Relaxed structures: AgAl

The amount of Pd in AgAl was varied, by putting it in place of one Ag atom in cells of 36, 24 and 16 atoms. In each cell the atoms and the lattice relaxed.

Pd substituting for Ag in AgAl (P-6m2), 5.56% Pd, relaxed in PBE (VASP):
{"group": "P-6m2", "cell": {"a": 8.863, "c": 8.868}, "sites": [["Ag", "1b", 0, 0, 0.5], ["Ag", "1c", "1/3", "2/3", 0], ["Ag", "1d", "1/3", "2/3", 0.5], ["Ag", "1e", "2/3", "1/3", 0], ["Ag", "1f", "2/3", "1/3", 0.5], ["Ag", "6l", 0.0009, 0.3343, 0], ["Ag", "6m", 0.3324, 0.0008, 0.5], ["Al", "6n", 0.2172, 0.1086, 0.2429], ["Al", "6n", 0.2222, 0.4445, 0.2508], ["Al", "6n", 0.5556, 0.1112, 0.2506], ["Pd", "1a", 0, 0, 0]]}

Pd substituting for Ag in AgAl (P-6m2), 8.33% Pd, relaxed in PBE (VASP):
{"group": "R32", "cell": {"a": 10.309, "c": 13.091}, "sites": [["Ag", "6c", 0, 0, 0.3324], ["Ag", "9d", 0, 0.498, 0], ["Ag", "18f", 0.0022, 0.5022, 0.335], ["Al", "9e", 0, 0.1676, 0.5], ["Al", "9e", 0, 0.6694, 0.5], ["Al", "18f", 0.0002, 0.1635, 0.8385], ["Pd", "3a", 0, 0, 0]]}

Pd substituting for Ag in AgAl (P-6m2), 12.5% Pd, relaxed in PBE (VASP):
{"group": "P-6m2", "cell": {"a": 5.932, "c": 8.714}, "sites": [["Ag", "1b", 0, 0, 0.5], ["Ag", "3j", 0.501, 0.0021, 0], ["Ag", "3k", 0.0024, 0.5012, 0.5], ["Al", "2i", "2/3", "1/3", 0.2521], ["Al", "6n", 0.1638, 0.3276, 0.244], ["Pd", "1a", 0, 0, 0]]}
